Relaxed structures: TiCu2Al

Films of TiCu2Al with (110) faces were cut to different thicknesses. Each has the bulk's composition, and bare surfaces. The in-plane lattice was held at the bulk's, and all atoms relaxed.

TiCu2Al (Fm-3m), relaxed in r2SCAN+D3(BJ):
{"group": "Fm-3m", "cell": {"a": 5.939}, "sites": [["Al", "4b", 0, 0, 0.5], ["Cu", "8c", 0.25, 0.25, 0.25], ["Ti", "4a", 0, 0, 0]]}

The (110) surface of TiCu2Al (Fm-3m), 4.2 Å film, relaxed in r2SCAN:
8
Lattice="4.2289 0 0 0 5.9806 0 0 0 15.1063" pbc="T T F"
Cu 0 1.635 6.319
Cu 0 4.345 6.319
Al 2.114 0 6.451
Ti 2.114 2.99 6.92
Ti 0 0 8.186
Al 0 2.99 8.655
Cu 2.114 1.355 8.787
Cu 2.114 4.626 8.787

The (110) surface of TiCu2Al (Fm-3m), 4.2 Å film, relaxed in PBEsol:
8
Lattice="4.2125 0 0 0 5.9573 0 0 0 15.1063" pbc="T T F"
Cu 0 1.637 6.325
Cu 0 4.321 6.325
Al 2.106 0 6.45
Ti 2.106 2.979 6.924
Ti 0 0 8.183
Al 0 2.979 8.656
Cu 2.106 1.342 8.782
Cu 2.106 4.615 8.782

The (110) surface of TiCu2Al (Fm-3m), 4.2 Å film, relaxed in r2SCAN+D3(BJ):
8
Lattice="4.1996 0 0 0 5.9391 0 0 0 15.1063" pbc="T T F"
Cu 0 1.62 6.298
Cu 0 4.319 6.298
Al 2.1 0 6.437
Ti 2.1 2.97 6.927
Ti 0 0 8.179
Al 0 2.97 8.67
Cu 2.1 1.35 8.808
Cu 2.1 4.589 8.808

The (110) surface of TiCu2Al (Fm-3m), 6.3 Å film, relaxed in r2SCAN:
12
Lattice="4.2289 0 0 0 5.9806 0 0 0 17.2125" pbc="T T F"
Al 2.114 0 6.496
Cu 0 1.522 6.534
Ti 2.114 2.99 6.514
Cu 0 4.458 6.534
Ti 0 0 8.606
Cu 2.114 1.515 8.606
Al 0 2.99 8.606
Cu 2.114 4.465 8.606
Al 2.114 0 10.716
Cu 0 1.522 10.679
Ti 2.114 2.99 10.699
Cu 0 4.458 10.679

The (110) surface of TiCu2Al (Fm-3m), 6.3 Å film, relaxed in PBEsol:
12
Lattice="4.2125 0 0 0 5.9573 0 0 0 17.2125" pbc="T T F"
Al 2.106 0 6.496
Cu 0 1.517 6.542
Ti 2.106 2.979 6.526
Cu 0 4.44 6.542
Ti 0 0 8.606
Cu 2.106 1.507 8.606
Al 0 2.979 8.606
Cu 2.106 4.451 8.606
Al 2.106 0 10.716
Cu 0 1.517 10.671
Ti 2.106 2.979 10.686
Cu 0 4.44 10.671

The (110) surface of TiCu2Al (Fm-3m), 6.3 Å film, relaxed in r2SCAN+D3(BJ):
12
Lattice="4.1996 0 0 0 5.9391 0 0 0 17.2125" pbc="T T F"
Al 2.1 0 6.493
Cu 0 1.508 6.532
Ti 2.1 2.97 6.505
Cu 0 4.431 6.532
Ti 0 0 8.606
Cu 2.1 1.509 8.606
Al 0 2.97 8.606
Cu 2.1 4.43 8.606
Al 2.1 0 10.719
Cu 0 1.508 10.68
Ti 2.1 2.97 10.708
Cu 0 4.431 10.68

The (110) surface of TiCu2Al (Fm-3m), 8.4 Å film, relaxed in r2SCAN:
16
Lattice="4.2289 0 0 0 5.9806 0 0 0 19.3188" pbc="T T F"
Al 2.114 0 6.453
Cu 0 1.536 6.545
Ti 2.114 2.99 6.498
Cu 0 4.444 6.545
Ti 0 0 8.611
Cu 2.114 1.509 8.573
Al 0 2.99 8.624
Cu 2.114 4.471 8.573
Al 2.114 0 10.695
Cu 0 1.481 10.746
Ti 2.114 2.99 10.708
Cu 0 4.5 10.746
Ti 0 0 12.821
Cu 2.114 1.454 12.774
Cu 2.114 4.527 12.774
Al 0 2.99 12.865

The (110) surface of TiCu2Al (Fm-3m), 8.4 Å film, relaxed in PBEsol:
16
Lattice="4.2125 0 0 0 5.9573 0 0 0 19.3188" pbc="T T F"
Al 2.106 0 6.458
Ti 2.106 2.979 6.51
Cu 0 1.533 6.558
Cu 0 4.424 6.558
Ti 0 0 8.616
Cu 2.106 1.504 8.573
Al 0 2.979 8.633
Cu 2.106 4.453 8.573
Al 2.106 0 10.686
Cu 0 1.475 10.745
Ti 2.106 2.979 10.703
Cu 0 4.483 10.745
Ti 0 0 12.808
Cu 2.106 1.445 12.76
Cu 2.106 4.512 12.76
Al 0 2.979 12.861

The (110) surface of TiCu2Al (Fm-3m), 8.4 Å film, relaxed in r2SCAN+D3(BJ):
16
Lattice="4.1996 0 0 0 5.9391 0 0 0 19.3188" pbc="T T F"
Al 2.1 0 6.452
Cu 0 1.519 6.55
Ti 2.1 2.97 6.498
Cu 0 4.42 6.55
Ti 0 0 8.618
Cu 2.1 1.499 8.575
Al 0 2.97 8.625
Cu 2.1 4.44 8.575
Al 2.1 0 10.694
Cu 0 1.47 10.744
Ti 2.1 2.97 10.701
Cu 0 4.469 10.744
Ti 0 0 12.82
Cu 2.1 1.451 12.769
Cu 2.1 4.488 12.769
Al 0 2.97 12.867
